Computed properties of Sb4As2S3 (C2/m)

This crystal was modelled from Sb4As2Se3 (C2/m) by replacing Se by S.

Structure relaxed by PBEsol in the program VASP. Also run on that structure: HLE17 (VASP). Relaxed separately: the machine-learned potential SevenNet-l3i5 and r2SCAN (VASP).

Computing times, on virtual CPUs of a shared Intel Xeon server
Method | k-points | One run
PBEsol (VASP) | 8×8×8 | 3.4 min on 1 CPU
r2SCAN (VASP) | 8×8×8 | 2.1 min on 8 CPUs
HLE17 (VASP) | 8×8×8 | 4 min on 4 CPUs
SevenNet-l3i5 | n/a | under 1 s on 1 CPU
One run is the wall time to compute the 9-atom cell from scratch, at fixed geometry with those k-points, plus any analysis of its bands, orbitals and charges, which differs between methods.

A machine-learned potential finds that this structure, once disturbed, distorts and gains at least 15 meV per atom. The formation energy's elemental references include the S8 molecule. HLE17 is the meta-GGA TPSS with its exchange raised by a quarter and its correlation halved, for band gaps. The density of states is a broadened average over interpolated bands, and can be 20% or more from the value at the Fermi level itself.

Formation energy (eV/atom): PBEsol gives −0.092, SevenNet-l3i5 gives −0.106, r2SCAN gives −0.084
Volume per atom (Å³): PBEsol gives 24.84, SevenNet-l3i5 gives 28.31, r2SCAN gives 27.13
Bulk modulus (GPa): SevenNet-l3i5 gives 20
Density of states within 0.4 eV of E_F (states/eV per atom): PBEsol gives 0.19, HLE17 gives 0.12

It has no band gap in PBEsol.

At 0 K, SevenNet-l3i5 finds it unstable, with imaginary vibration at the zone centre (down to 44i cm⁻¹).

The crystal is monoclinic (C2/m). Its primitive cell in extended XYZ format, in Å:
9
Lattice="0 -3.919 0 -6.5782 1.9595 -0.4893 -1.1734 1.9595 -8.7597" pbc="T T T"
As -5.543 0 -3.979
As -2.209 0 -5.27
S 0 0 0
S -2.976 -1.959 -1.824
S -4.776 1.959 -7.425
Sb -7.039 0 -6.451
Sb -0.712 0 -2.798
Sb -3.104 0 -8.006
Sb -4.648 0 -1.243